Tetragonal MgMnO3 from first principles

MgMnO3 was modelled from CaMnO3 (I4/mcm; itself made from SrTiO3 by substitution) by replacing Ca by Sr, then replacing Sr by Mg.

Structure relaxed by PBEsol in the program VASP. Also run on that structure: PBE (Quantum ESPRESSO). Relaxed separately: the machine-learned potential PET-OMat-S.

Computing times, on virtual CPUs of a shared server
Method | k-points | One run
PBEsol (VASP) | 6×6×6 | not given
PBE (Quantum ESPRESSO) | 6×6×6 | 2 min on 4 CPUs
PET-OMat-S | n/a | under 1 s on 1 CPU
One run is the wall time to compute the 10-atom cell from scratch, at fixed geometry with those k-points, plus any analysis of its bands, orbitals and charges, which differs between methods.

A machine-learned potential finds that this structure, once disturbed, distorts and gains at least 176 meV per atom. The formation energy's elemental references include antiferromagnetic fcc Mn. Bulk MgMnO3 was computed with one antiparallel order, which can lower its symmetry. At its relaxed geometry under PBEsol, the parallel order ends about 105 meV per magnetic atom higher, and no other order was tried.

data_MgMnO3
_symmetry_space_group_name_H-M 'I4/mcm'
_symmetry_Int_Tables_number 140
_cell_length_a 5.1
_cell_length_b 5.1
_cell_length_c 7.203
_cell_angle_alpha 90
_cell_angle_beta 90
_cell_angle_gamma 90
loop_
_atom_site_label
_atom_site_fract_x
_atom_site_fract_y
_atom_site_fract_z
O1 0.169 0.331 0
O2 0 0 0.25
Mg1 0 0.5 0.25
Mn1 0 0 0

Band gap (eV): PBEsol gives 0.38, PBE gives 0.48
Formation energy (eV/atom): PBEsol gives −2.039
Volume per atom (Å³): PBEsol gives 9.37, PET-OMat-S gives 9.91
Harmonic-mean hole mass (m_e): PBEsol gives 2.32

In PBEsol the gap is nearly direct; the valence edge is mainly Mn d and O p; the conduction edge is mainly Mn d.

A sample of this composition has been made, with a cell that fits R-3 (Haraguchi et al., 2019).

At 0 K, PBEsol finds it unstable, with imaginary vibration at the zone centre (down to 262i cm⁻¹).